Relaxed structures: TiAg

In TiAg, one Ti atom in 16 was replaced by Mg, Pb or Bi. All runs used one cell of 32 atoms, in which the atoms and the lattice relaxed.

Mg substituting for Ti in TiAg (P4/nmm), 1 in 16, relaxed in r2SCAN:
{"group": "I4mm", "cell": {"a": 8.178, "c": 16.485}, "sites": [["Ag", "2a", 0, 0, 0.1885], ["Ag", "2a", 0, 0, 0.6912], ["Ag", "4b", 0, 0.5, 0.1879], ["Ag", "8c", 0.2494, 0.2494, 0.6883], ["Ag", "8d", 0, 0.2488, 0.5609], ["Ag", "8d", 0, 0.2519, 0.0614], ["Mg", "2a", 0, 0, 0.9432], ["Ti", "2a", 0, 0, 0.4308], ["Ti", "4b", 0, 0.5, 0.4324], ["Ti", "8c", 0.2488, 0.2488, 0.432], ["Ti", "8d", 0, 0.2514, 0.3163], ["Ti", "8d", 0, 0.2519, 0.8174]]}

Mg substituting for Ti in TiAg (P4/nmm), 1 in 16, relaxed in PBEsol:
{"group": "I4mm", "cell": {"a": 8.111, "c": 16.241}, "sites": [["Ag", "2a", 0, 0, 0.1882], ["Ag", "2a", 0, 0, 0.6912], ["Ag", "4b", 0, 0.5, 0.1876], ["Ag", "8c", 0.2494, 0.2494, 0.6882], ["Ag", "8d", 0, 0.2486, 0.5612], ["Ag", "8d", 0, 0.252, 0.0618], ["Mg", "2a", 0, 0, 0.9439], ["Ti", "2a", 0, 0, 0.4311], ["Ti", "4b", 0, 0.5, 0.4331], ["Ti", "8c", 0.2483, 0.2483, 0.4325], ["Ti", "8d", 0, 0.2515, 0.3156], ["Ti", "8d", 0, 0.2526, 0.8168]]}

Mg substituting for Ti in TiAg (P4/nmm), 1 in 16, relaxed in HSE06:
{"group": "I4mm", "cell": {"a": 8.185, "c": 16.616}, "sites": [["Ag", "2a", 0, 0, 0.1891], ["Ag", "2a", 0, 0, 0.6923], ["Ag", "4b", 0, 0.5, 0.1886], ["Ag", "8c", 0.2497, 0.2497, 0.6888], ["Ag", "8d", 0, 0.2487, 0.5605], ["Ag", "8d", 0, 0.2519, 0.0607], ["Mg", "2a", 0, 0, 0.9417], ["Ti", "2a", 0, 0, 0.4296], ["Ti", "4b", 0, 0.5, 0.4307], ["Ti", "8c", 0.2489, 0.2489, 0.4304], ["Ti", "8d", 0, 0.2509, 0.318], ["Ti", "8d", 0, 0.2514, 0.8188]]}

Pb substituting for Ti in TiAg (P4/nmm), 1 in 16, relaxed in r2SCAN:
{"group": "I4mm", "cell": {"a": 8.219, "c": 16.429}, "sites": [["Ag", "2a", 0, 0, 0.1912], ["Ag", "2a", 0, 0, 0.6915], ["Ag", "4b", 0, 0.5, 0.1877], ["Ag", "8c", 0.2492, 0.2492, 0.6885], ["Ag", "8d", 0, 0.2482, 0.5603], ["Ag", "8d", 0, 0.2548, 0.0647], ["Pb", "2a", 0, 0, 0.9349], ["Ti", "2a", 0, 0, 0.4303], ["Ti", "4b", 0, 0.5, 0.4324], ["Ti", "8c", 0.2492, 0.2492, 0.4331], ["Ti", "8d", 0, 0.2511, 0.3162], ["Ti", "8d", 0, 0.2569, 0.8152]]}

Pb substituting for Ti in TiAg (P4/nmm), 1 in 16, relaxed in PBEsol:
{"group": "I4mm", "cell": {"a": 8.154, "c": 16.179}, "sites": [["Ag", "2a", 0, 0, 0.191], ["Ag", "2a", 0, 0, 0.6916], ["Ag", "4b", 0, 0.5, 0.1876], ["Ag", "8c", 0.2492, 0.2492, 0.6884], ["Ag", "8d", 0, 0.2481, 0.5606], ["Ag", "8d", 0, 0.2544, 0.0646], ["Pb", "2a", 0, 0, 0.9356], ["Ti", "2a", 0, 0, 0.4305], ["Ti", "4b", 0, 0.5, 0.4332], ["Ti", "8c", 0.2485, 0.2485, 0.4335], ["Ti", "8d", 0, 0.2512, 0.3156], ["Ti", "8d", 0, 0.2572, 0.8148]]}

Pb substituting for Ti in TiAg (P4/nmm), 1 in 16, relaxed in HSE06:
{"group": "I4mm", "cell": {"a": 8.23, "c": 16.52}, "sites": [["Ag", "2a", 0, 0, 0.1921], ["Ag", "2a", 0, 0, 0.6923], ["Ag", "4b", 0, 0.5, 0.1882], ["Ag", "8c", 0.2492, 0.2492, 0.6891], ["Ag", "8d", 0, 0.2483, 0.5595], ["Ag", "8d", 0, 0.2546, 0.0641], ["Pb", "2a", 0, 0, 0.9362], ["Ti", "2a", 0, 0, 0.4287], ["Ti", "4b", 0, 0.5, 0.4305], ["Ti", "8c", 0.2493, 0.2493, 0.4312], ["Ti", "8d", 0, 0.251, 0.3176], ["Ti", "8d", 0, 0.2555, 0.8169]]}

Bi substituting for Ti in TiAg (P4/nmm), 1 in 16, relaxed in r2SCAN:
{"group": "I4mm", "cell": {"a": 8.216, "c": 16.493}, "sites": [["Ag", "2a", 0, 0, 0.1922], ["Ag", "2a", 0, 0, 0.6908], ["Ag", "4b", 0, 0.5, 0.1885], ["Ag", "8c", 0.2492, 0.2492, 0.6883], ["Ag", "8d", 0, 0.248, 0.5598], ["Ag", "8d", 0, 0.2571, 0.0661], ["Bi", "2a", 0, 0, 0.9321], ["Ti", "2a", 0, 0, 0.4306], ["Ti", "4b", 0, 0.5, 0.4322], ["Ti", "8c", 0.2499, 0.2499, 0.9333], ["Ti", "8d", 0, 0.2507, 0.3168], ["Ti", "8d", 0, 0.2578, 0.8138]]}

Bi substituting for Ti in TiAg (P4/nmm), 1 in 16, relaxed in PBEsol:
{"group": "I4mm", "cell": {"a": 8.156, "c": 16.216}, "sites": [["Ag", "2a", 0, 0, 0.1918], ["Ag", "2a", 0, 0, 0.6909], ["Ag", "4b", 0, 0.5, 0.1883], ["Ag", "8c", 0.2491, 0.2491, 0.6881], ["Ag", "8d", 0, 0.248, 0.5603], ["Ag", "8d", 0, 0.2563, 0.0658], ["Bi", "2a", 0, 0, 0.9334], ["Ti", "2a", 0, 0, 0.4309], ["Ti", "4b", 0, 0.5, 0.433], ["Ti", "8c", 0.2492, 0.2492, 0.4337], ["Ti", "8d", 0, 0.2509, 0.316], ["Ti", "8d", 0, 0.2577, 0.8135]]}

Bi substituting for Ti in TiAg (P4/nmm), 1 in 16, relaxed in HSE06:
{"group": "I4mm", "cell": {"a": 8.235, "c": 16.541}, "sites": [["Ag", "2a", 0, 0, 0.1934], ["Ag", "2a", 0, 0, 0.6917], ["Ag", "4b", 0, 0.5, 0.189], ["Ag", "8c", 0.249, 0.249, 0.6888], ["Ag", "8d", 0, 0.2479, 0.559], ["Ag", "8d", 0, 0.2571, 0.0654], ["Bi", "2a", 0, 0, 0.9341], ["Ti", "2a", 0, 0, 0.4288], ["Ti", "4b", 0, 0.5, 0.4304], ["Ti", "8c", 0.2499, 0.2499, 0.4313], ["Ti", "8d", 0, 0.2509, 0.3178], ["Ti", "8d", 0, 0.2562, 0.8158]]}
